Monoclinic BiSb3Se2S4 from first principles

This crystal was modelled from BiSb3Se2Te4 (Cm; itself made from Sb2Te3 by substitution) by replacing Te by S.

Structure relaxed by PBE+D3(BJ) in the program VASP. Relaxed separately: the machine-learned potential PET-OMAD-S+D3(BJ).

Computing times, on virtual CPUs of a shared server
Method | k-points | One run
PBE+D3(BJ) (VASP) | 6×3×6 | 2.3 min on 2 CPUs
PET-OMAD-S+D3(BJ) | n/a | under 1 s on 1 CPU
One run is the wall time to compute the 10-atom cell from scratch, at fixed geometry with those k-points, plus any analysis of its bands, orbitals and charges, which differs between methods.

Spin-orbit coupling is left out of the properties listed below, though the crystal holds Bi. The formation energy's elemental references include the S8 molecule.

data_BiSb3Se2S4
_symmetry_space_group_name_H-M 'Cm'
_symmetry_Int_Tables_number 8
_cell_length_a 18.532
_cell_length_b 3.952
_cell_length_c 6.858
_cell_angle_alpha 90
_cell_angle_beta 97.19
_cell_angle_gamma 90
loop_
_atom_site_label
_atom_site_fract_x
_atom_site_fract_y
_atom_site_fract_z
Se1 0.1839 0 0.396
Se2 0.3138 0 0.0916
Sb1 0.5967 0 0.1967
Sb2 0.4028 0 0.7997
Sb3 0.0975 0 0.702
S1 0.0005 0 0.9999
S2 0.6732 0 0.8924
S3 0.8252 0 0.6192
S4 0.5032 0 0.5013
Bi1 0.9032 0 0.3012

Band gap (eV): PBE+D3(BJ) gives 0.08
Formation energy (eV/atom): PBE+D3(BJ) gives −0.353, PET-OMAD-S+D3(BJ) gives −0.367
Volume per atom (Å³): PBE+D3(BJ) gives 24.91, PET-OMAD-S+D3(BJ) gives 23.56
Bulk modulus (GPa): PET-OMAD-S+D3(BJ) gives 47

The PBE+D3(BJ) gap is so narrow that the bands may be crossed or inverted. The hybrid HSE06@PBE in the program GPAW has no result, as it needs a gap in the underlying bands, and they have none.

At 0 K, PET-OMAD-S+D3(BJ) finds no imaginary vibration in a supercell of 80 atoms.